Trigonal Pb2HgSTe2 from first principles

Pb2HgSTe2 was built from Cd2HgSTe2 (P3m1; itself made from CdTe by substitution) by replacing Cd by Pb.

Method
GPAW relaxed the cell in PBEsol, with GPAW's PBE PAW data sets, plane waves to 550 eV, Gaussian smearing of 0.02 eV. That geometry also served for the hybrid r2SCAN0 (VASP). A copy was also relaxed with the machine-learned potential PET-MAD-S 1.6.

Computing times, on virtual CPUs of a shared server
Method | k-points | One run
PBEsol (GPAW) | 6×6×2 | 59 s on 2 CPUs
r2SCAN (VASP) | 6×6×2 | not given
r2SCAN0 (VASP) | 4×4×1 | not given
PET-MAD-S 1.6 | n/a | under 1 s on 1 CPU
One run is the wall time to compute the 6-atom cell from scratch, at fixed geometry with those k-points, plus any analysis of its bands, orbitals and charges, which differs between methods.

A machine-learned potential finds that this structure, once disturbed, distorts and gains at least 87 meV per atom. Spin-orbit coupling is left out of the properties listed below, though the crystal holds Hg, Pb and Te. The formation energy's elemental references include the S8 molecule.

Structure
data_Pb2HgSTe2
_symmetry_space_group_name_H-M 'P3m1'
_symmetry_Int_Tables_number 156
_cell_length_a 4.543
_cell_length_b 4.543
_cell_length_c 12.709
_cell_angle_alpha 90
_cell_angle_beta 90
_cell_angle_gamma 120
loop_
_atom_site_label
_atom_site_fract_x
_atom_site_fract_y
_atom_site_fract_z
S1 0.6667 0.3333 0.4371
Pb1 0 0 0.9823
Pb2 0.3333 0.6667 0.3614
Te1 0 0 0.7189
Te2 0.3333 0.6667 0.1062
Hg1 0.6667 0.3333 0.6439

Properties
Method | Band gap (eV) | Formation energy (eV/atom) | Volume per atom (Å³) | Highest TO phonon at Γ (cm⁻¹)
PBEsol | 0.55 | −0.170 | 37.86 | 223
r2SCAN0 | 1.95 | n/a | n/a | n/a
PET-MAD-S 1.6 | n/a | −0.306 | 39.36 | 215

In PBEsol the valence edge is mainly Te p. RPBE in the program VASP disagrees on the volume per atom, giving 42.20 Å³.

Stability
At 0 K, PBEsol finds a vibration that is very soft or unstable.